Trigonal Rb2ZnCuCl6 from first principles

This crystal was built from RbNiCl3 (P63/mmc) by replacing 50% of the Ni by Zn in an ordered pattern, then replacing Ni by Cu.

How was it computed?
We optimised the atoms and lattice with plane-wave r2SCAN in VASP, keeping the symmetry. For comparison we relaxed it with PBEsol (VASP) and the machine-learned potential SevenNet-l3i5.

Computing times, on virtual CPUs of a shared Intel Xeon server
Method | k-points | One run
r2SCAN (VASP) | 5×5×5 | 4.5 min on 8 CPUs
PBEsol (VASP) | 5×5×5 | 2.7 min on 2 CPUs
HSE06 (VASP) | 3×3×3 | 4.8 min on 16 CPUs
SevenNet-l3i5 | n/a | under 1 s on 1 CPU
One run is the wall time to compute the 10-atom cell from scratch, at fixed geometry with those k-points, plus any analysis of its bands, orbitals and charges, which differs between methods.

A machine-learned potential finds that this structure, once disturbed, distorts and gains at least 19 meV per atom. The density of states is a broadened average over interpolated bands, and can be 20% or more from the value at the Fermi level itself. The spins were started parallel, and another order may lie lower.

Where are the atoms?
Trigonal, P-3m1 (No. 164), with a = 6.987 Å, c = 5.968 Å
Cl 6i (0.1602, 0.3203, 0.247)
Zn 1b (0, 0, 1/2)
Cu 1a (0, 0, 0)
Rb 2d (2/3, 1/3, 0.244)

What does the calculation predict?
Property | Method and value
Formation energy (eV/atom) | r2SCAN gives −1.523, PBEsol gives −1.318, SevenNet-l3i5 gives −1.306
Spin moment per atom (μB) | r2SCAN gives 0.10, PBEsol gives 0.10
Volume per atom (Å³) | r2SCAN gives 25.23, PBEsol gives 24.47, SevenNet-l3i5 gives 26.43
Density of states at E_F (states/eV per atom) | r2SCAN gives 0.44, PBEsol gives 0.41

It has no band gap in r2SCAN, and the states at the Fermi level are mainly Cu d and Cl p.

What is known of its stability?
At 0 K, SevenNet-l3i5 finds it unstable, with imaginary vibration at the zone centre (down to 47i cm⁻¹).